Monoclinic Rb2AuInBr4 from first principles

Rb2AuInBr4 was built from Rb2TlInBr4 (P2/m) by replacing Tl by Au.

Method
Structure relaxed by r2SCAN in our DFT code. Also run on that structure: the hybrid HSE06 (our DFT code). Relaxed separately: PBEsol (our DFT code).

Computing times, on virtual CPUs of a shared Intel Xeon server
Method | k-points | One run
r2SCAN (our DFT code) | 3×5×3 | 76 s on 1 CPU
PBEsol (our DFT code) | 3×5×3 | 26 s on 1 CPU
HSE06 (our DFT code) | 2×3×2 | 67 s on 1 CPU
RS-DDH (our DFT code) | 2×3×2 | 88 s on 1 CPU
One run is the wall time to compute the 8-atom cell from scratch, at fixed geometry with those k-points, plus any analysis of its bands, orbitals and charges, which differs between methods. One run of RS-DDH (our DFT code) leaves out the run for its permittivity.

A machine-learned potential finds that this structure, once disturbed, distorts and gains at least 56 meV per atom. The formation energy's elemental references include the Br2 molecule.

Properties
Band gap (eV): r2SCAN gives 2.77, HSE06 gives 3.35, PBEsol gives 2.28
Formation energy (eV/atom): r2SCAN gives −1.217, PBEsol gives −1.045
Volume per atom (Å³): r2SCAN gives 39.15, PBEsol gives 37.08
Bulk modulus (GPa): PBEsol gives 10

In r2SCAN the gap is indirect; the valence edge is mainly Br p and In s. The hybrid RS-DDH in our DFT code disagrees on the band gap, giving 4.41 eV. The machine-learned potential MACE-MPA-0 disagrees on the volume per atom, giving 42.15 Å³. Local-orbital optB88-vdW in the program CP2K has no result, as its relaxation didn't settle in 14 steps. r2SCAN+rVV10+SOC in our DFT code has no result, as its relaxation didn't settle in 14 steps.

Stability
At 0 K, r2SCAN finds a vibration that is very soft or unstable.

Structure
data_Rb2AuInBr4
_symmetry_space_group_name_H-M 'P2/m'
_symmetry_Int_Tables_number 10
_cell_length_a 7.592
_cell_length_b 5.118
_cell_length_c 8.307
_cell_angle_alpha 90
_cell_angle_beta 103.97
_cell_angle_gamma 90
loop_
_atom_site_label
_atom_site_fract_x
_atom_site_fract_y
_atom_site_fract_z
Br1 0.2228 0 0.713
Br2 0.3115 0.5 0.2014
Rb1 0 0 0
Rb2 0 0.5 0.5
In1 0.5 0 0.5
Au1 0.5 0.5 0